Computed properties of NbMo3Se2Te6 (Cm)

This crystal was derived from WMo3Se2Te6 (Cm; itself made from MoTe2 by substitution) by replacing W by Nb.

Method
The geometry is from rev-vdW-DF2 (VASP, 450 eV cutoff) under symmetry constraints.

Computing times, on virtual CPUs of a shared server
Method | k-points | One run
rev-vdW-DF2 (VASP) | 8×5×8 | 3.6 min on 16 CPUs
r2SCAN+rVV10 (VASP) | 8×5×8 | 5.6 min on 16 CPUs
One run is the wall time to compute the 12-atom cell from scratch, at fixed geometry with those k-points, plus any analysis of its bands, orbitals and charges, which differs between methods.

The density of states is a broadened average over interpolated bands, and can be 20% or more from the value at the Fermi level itself. The orbitals' densities at the program's own Fermi level add up to more than the rev-vdW-DF2 density of states. Two such values in three are over 10% too low, and some by half.

Structure
The crystal is monoclinic (Cm). Its primitive cell in POSCAR format:
NbMo3Se2Te6
1.0
-3.5106 0 0
0 -1.2034 -5.9604
1.7553 -12.8507 5.8897
Se Mo Te Nb
2 3 6 1
Direct
0.3119 0.9724 0.6238
0.6869 0.0308 0.3737
0.1289 0.8101 0.2577
0.8712 0.1856 0.7423
0.629 0.2963 0.2579
0.5609 0.8966 0.1218
0.4405 0.1086 0.881
0.8045 0.4517 0.6091
0.0634 0.4014 0.1268
0.1944 0.5409 0.3888
0.9379 0.5967 0.8758
0.3707 0.7088 0.7414

Properties
Method | Formation energy (eV/atom) | Volume per atom (Å³) | Density of states within 0.4 eV of E_F (states/eV per atom)
rev-vdW-DF2 | −0.387 | 24.48 | 0.33

It has no band gap in rev-vdW-DF2, and the states at the Fermi level are mainly Mo d, Nb d and Te p.